Relaxed structures: SnSi5C2Ge4

A uniaxial stress strained SnSi5C2Ge4 along [100]. Positive strain is tensile. Indices refer to the conventional cell of the ordered crystal (Cm). The atoms and the rest of the lattice relaxed, so that the only stress is the imposed one.

SnSi5C2Ge4 (Cm), relaxed in SCAN (GPAW):
{"group": "Cm", "cell": {"a": 16.19, "b": 3.707, "c": 7.46, "beta": 103.3}, "sites": [["C", "2a", 0.2438, 0.5, 0.1122], ["C", "2a", 0.4114, 0, 0.9508], ["Ge", "2a", 0.0804, 0, 0.8116], ["Ge", "2a", 0.0849, 0, 0.2652], ["Ge", "2a", 0.2516, 0.5, 0.6308], ["Ge", "2a", 0.4223, 0, 0.4732], ["Si", "2a", 0.012, 0, 0.5011], ["Si", "2a", 0.1715, 0.5, 0.8718], ["Si", "2a", 0.1782, 0.5, 0.2963], ["Si", "2a", 0.344, 0, 0.7049], ["Si", "2a", 0.4752, 0.5, 0.9868], ["Sn", "2a", 0.3246, 0, 0.1453]]}

SnSi5C2Ge4 (Cm), relaxed in LDA (CP2K):
{"group": "Cm", "cell": {"a": 15.987, "b": 3.653, "c": 7.373, "beta": 103.32}, "sites": [["C", "2a", 0.2448, 0.5, 0.1126], ["C", "2a", 0.4111, 0, 0.9514], ["Ge", "2a", 0.08, 0, 0.8129], ["Ge", "2a", 0.0849, 0, 0.2637], ["Ge", "2a", 0.2509, 0.5, 0.6304], ["Ge", "2a", 0.4223, 0, 0.4725], ["Si", "2a", 0.0129, 0, 0.5014], ["Si", "2a", 0.1716, 0.5, 0.8725], ["Si", "2a", 0.1786, 0.5, 0.296], ["Si", "2a", 0.344, 0, 0.7045], ["Si", "2a", 0.474, 0.5, 0.9866], ["Sn", "2a", 0.3249, 0, 0.1454]]}

SnSi5C2Ge4 (Cm), +0.8% uniaxial strain along [100], relaxed in PBE (GPAW):
{"group": "Cm", "cell": {"a": 16.485, "b": 3.733, "c": 7.523, "beta": 103.3}, "sites": [["C", "2a", 0.2441, 0.5, 0.1122], ["C", "2a", 0.4111, 0, 0.9511], ["Ge", "2a", 0.0801, 0, 0.8135], ["Ge", "2a", 0.0848, 0, 0.2631], ["Ge", "2a", 0.2515, 0.5, 0.6308], ["Ge", "2a", 0.4226, 0, 0.4735], ["Si", "2a", 0.013, 0, 0.5013], ["Si", "2a", 0.1718, 0.5, 0.8731], ["Si", "2a", 0.1786, 0.5, 0.2949], ["Si", "2a", 0.3445, 0, 0.7059], ["Si", "2a", 0.4736, 0.5, 0.9862], ["Sn", "2a", 0.3244, 0, 0.1445]]}

SnSi5C2Ge4 (Cm), +0.8% uniaxial strain along [100], relaxed in SCAN (GPAW):
{"group": "Cm", "cell": {"a": 16.321, "b": 3.699, "c": 7.445, "beta": 103.32}, "sites": [["C", "2a", 0.0886, 0.5, 0.049], ["C", "2a", 0.2564, 0, 0.8881], ["Ge", "2a", 0.0776, 0.5, 0.527], ["Ge", "2a", 0.2482, 0, 0.369], ["Ge", "2a", 0.4149, 0.5, 0.7345], ["Ge", "2a", 0.4197, 0.5, 0.188], ["Si", "2a", 0.0246, 0, 0.0128], ["Si", "2a", 0.1559, 0.5, 0.2953], ["Si", "2a", 0.3218, 0, 0.7037], ["Si", "2a", 0.3286, 0, 0.1287], ["Si", "2a", 0.4881, 0.5, 0.4991], ["Sn", "2a", 0.1756, 0.5, 0.8549]]}

SnSi5C2Ge4 (Cm), +0.8% uniaxial strain along [100], relaxed in LDA (CP2K):
{"group": "Cm", "cell": {"a": 16.116, "b": 3.645, "c": 7.358, "beta": 103.34}, "sites": [["C", "2a", 0.2446, 0.5, 0.1125], ["C", "2a", 0.4111, 0, 0.9516], ["Ge", "2a", 0.08, 0, 0.8132], ["Ge", "2a", 0.085, 0, 0.264], ["Ge", "2a", 0.2511, 0.5, 0.6307], ["Ge", "2a", 0.4223, 0, 0.4723], ["Si", "2a", 0.0128, 0, 0.5012], ["Si", "2a", 0.1715, 0.5, 0.8721], ["Si", "2a", 0.1786, 0.5, 0.2961], ["Si", "2a", 0.3441, 0, 0.7043], ["Si", "2a", 0.4741, 0.5, 0.9868], ["Sn", "2a", 0.3247, 0, 0.1452]]}

SnSi5C2Ge4 (Cm), +1.6% uniaxial strain along [100], relaxed in PBE (GPAW):
{"group": "Cm", "cell": {"a": 16.616, "b": 3.725, "c": 7.508, "beta": 103.33}, "sites": [["C", "2a", 0.0888, 0.5, 0.0487], ["C", "2a", 0.2562, 0, 0.8879], ["Ge", "2a", 0.0774, 0.5, 0.5267], ["Ge", "2a", 0.2483, 0, 0.369], ["Ge", "2a", 0.4151, 0.5, 0.7367], ["Ge", "2a", 0.42, 0.5, 0.1862], ["Si", "2a", 0.0263, 0, 0.0136], ["Si", "2a", 0.1553, 0.5, 0.2943], ["Si", "2a", 0.3215, 0, 0.705], ["Si", "2a", 0.3282, 0, 0.1273], ["Si", "2a", 0.4872, 0.5, 0.4989], ["Sn", "2a", 0.1758, 0.5, 0.8558]]}

SnSi5C2Ge4 (Cm), +1.6% uniaxial strain along [100], relaxed in SCAN (GPAW):
{"group": "Cm", "cell": {"a": 16.45, "b": 3.692, "c": 7.431, "beta": 103.36}, "sites": [["C", "2a", 0.0886, 0.5, 0.0488], ["C", "2a", 0.2566, 0, 0.8881], ["Ge", "2a", 0.0776, 0.5, 0.5271], ["Ge", "2a", 0.248, 0, 0.3688], ["Ge", "2a", 0.4148, 0.5, 0.7343], ["Ge", "2a", 0.4197, 0.5, 0.1878], ["Si", "2a", 0.0245, 0, 0.0126], ["Si", "2a", 0.1557, 0.5, 0.2955], ["Si", "2a", 0.3218, 0, 0.7036], ["Si", "2a", 0.3286, 0, 0.1291], ["Si", "2a", 0.4882, 0.5, 0.4993], ["Sn", "2a", 0.1758, 0.5, 0.8551]]}

SnSi5C2Ge4 (Cm), +1.6% uniaxial strain along [100], relaxed in LDA (CP2K):
{"group": "Cm", "cell": {"a": 16.244, "b": 3.637, "c": 7.344, "beta": 103.37}, "sites": [["C", "2a", 0.0888, 0.5, 0.0482], ["C", "2a", 0.2556, 0, 0.8876], ["Ge", "2a", 0.0777, 0.5, 0.5279], ["Ge", "2a", 0.2487, 0, 0.3691], ["Ge", "2a", 0.4149, 0.5, 0.7358], ["Ge", "2a", 0.4201, 0.5, 0.1865], ["Si", "2a", 0.0257, 0, 0.0129], ["Si", "2a", 0.1557, 0.5, 0.2959], ["Si", "2a", 0.3214, 0, 0.7039], ["Si", "2a", 0.3285, 0, 0.1283], ["Si", "2a", 0.4873, 0.5, 0.4989], ["Sn", "2a", 0.1755, 0.5, 0.8549]]}

SnSi5C2Ge4 (Cm), +2.4% uniaxial strain along [100], relaxed in PBE (GPAW):
{"group": "Cm", "cell": {"a": 16.747, "b": 3.718, "c": 7.495, "beta": 103.37}, "sites": [["C", "2a", 0.0888, 0.5, 0.0485], ["C", "2a", 0.2564, 0, 0.8879], ["Ge", "2a", 0.0773, 0.5, 0.5268], ["Ge", "2a", 0.2481, 0, 0.3688], ["Ge", "2a", 0.415, 0.5, 0.7365], ["Ge", "2a", 0.42, 0.5, 0.1859], ["Si", "2a", 0.0262, 0, 0.0134], ["Si", "2a", 0.1551, 0.5, 0.2946], ["Si", "2a", 0.3215, 0, 0.705], ["Si", "2a", 0.3283, 0, 0.1277], ["Si", "2a", 0.4872, 0.5, 0.499], ["Sn", "2a", 0.1759, 0.5, 0.8559]]}

SnSi5C2Ge4 (Cm), +2.4% uniaxial strain along [100], relaxed in SCAN (GPAW):
{"group": "Cm", "cell": {"a": 16.58, "b": 3.685, "c": 7.418, "beta": 103.4}, "sites": [["C", "2a", 0.0885, 0.5, 0.0486], ["C", "2a", 0.2569, 0, 0.8882], ["Ge", "2a", 0.0775, 0.5, 0.5272], ["Ge", "2a", 0.2479, 0, 0.3685], ["Ge", "2a", 0.4148, 0.5, 0.7342], ["Ge", "2a", 0.4198, 0.5, 0.1875], ["Si", "2a", 0.0244, 0, 0.0124], ["Si", "2a", 0.1556, 0.5, 0.2958], ["Si", "2a", 0.3218, 0, 0.7035], ["Si", "2a", 0.3287, 0, 0.1294], ["Si", "2a", 0.4882, 0.5, 0.4995], ["Sn", "2a", 0.176, 0.5, 0.8552]]}

SnSi5C2Ge4 (Cm), +2.4% uniaxial strain along [100], relaxed in LDA (CP2K):
{"group": "Cm", "cell": {"a": 16.372, "b": 3.629, "c": 7.331, "beta": 103.41}, "sites": [["C", "2a", 0.0888, 0.5, 0.0481], ["C", "2a", 0.2559, 0, 0.8877], ["Ge", "2a", 0.0776, 0.5, 0.528], ["Ge", "2a", 0.2485, 0, 0.3689], ["Ge", "2a", 0.4149, 0.5, 0.7356], ["Ge", "2a", 0.4202, 0.5, 0.1861], ["Si", "2a", 0.0256, 0, 0.0126], ["Si", "2a", 0.1556, 0.5, 0.2962], ["Si", "2a", 0.3214, 0, 0.7038], ["Si", "2a", 0.3286, 0, 0.1287], ["Si", "2a", 0.4874, 0.5, 0.4991], ["Sn", "2a", 0.1756, 0.5, 0.8551]]}

SnSi5C2Ge4 (Cm), +2.4% uniaxial strain along [100], other dimensions held, relaxed in PBE (GPAW):
{"group": "Cm", "cell": {"a": 16.747, "b": 3.74, "c": 7.548, "beta": 103.58}, "sites": [["C", "2a", 0.0889, 0.5, 0.0489], ["C", "2a", 0.2566, 0, 0.8879], ["Ge", "2a", 0.0774, 0.5, 0.5265], ["Ge", "2a", 0.248, 0, 0.3684], ["Ge", "2a", 0.415, 0.5, 0.7358], ["Ge", "2a", 0.42, 0.5, 0.1864], ["Si", "2a", 0.0259, 0, 0.0135], ["Si", "2a", 0.1552, 0.5, 0.2944], ["Si", "2a", 0.3215, 0, 0.7053], ["Si", "2a", 0.3283, 0, 0.1275], ["Si", "2a", 0.4874, 0.5, 0.4991], ["Sn", "2a", 0.1759, 0.5, 0.8563]]}

SnSi5C2Ge4 (Cm), +2.4% uniaxial strain along [100], other dimensions held, relaxed in SCAN (GPAW):
{"group": "Cm", "cell": {"a": 16.58, "b": 3.707, "c": 7.47, "beta": 103.6}, "sites": [["C", "2a", 0.0887, 0.5, 0.049], ["C", "2a", 0.257, 0, 0.8882], ["Ge", "2a", 0.0776, 0.5, 0.527], ["Ge", "2a", 0.2477, 0, 0.3682], ["Ge", "2a", 0.4148, 0.5, 0.7335], ["Ge", "2a", 0.4197, 0.5, 0.1879], ["Si", "2a", 0.0241, 0, 0.0125], ["Si", "2a", 0.1556, 0.5, 0.2957], ["Si", "2a", 0.3218, 0, 0.7038], ["Si", "2a", 0.3287, 0, 0.1292], ["Si", "2a", 0.4884, 0.5, 0.4995], ["Sn", "2a", 0.1759, 0.5, 0.8555]]}

SnSi5C2Ge4 (Cm), +2.4% uniaxial strain along [100], other dimensions held, relaxed in LDA (CP2K):
{"group": "Cm", "cell": {"a": 16.372, "b": 3.653, "c": 7.382, "beta": 103.62}, "sites": [["C", "2a", 0.244, 0.5, 0.1123], ["C", "2a", 0.4111, 0, 0.9516], ["Ge", "2a", 0.0799, 0, 0.8134], ["Ge", "2a", 0.0852, 0, 0.2651], ["Ge", "2a", 0.2517, 0.5, 0.6314], ["Ge", "2a", 0.4223, 0, 0.4722], ["Si", "2a", 0.0124, 0, 0.5008], ["Si", "2a", 0.1714, 0.5, 0.8715], ["Si", "2a", 0.1786, 0.5, 0.2959], ["Si", "2a", 0.3444, 0, 0.704], ["Si", "2a", 0.4746, 0.5, 0.9873], ["Sn", "2a", 0.3244, 0, 0.1445]]}
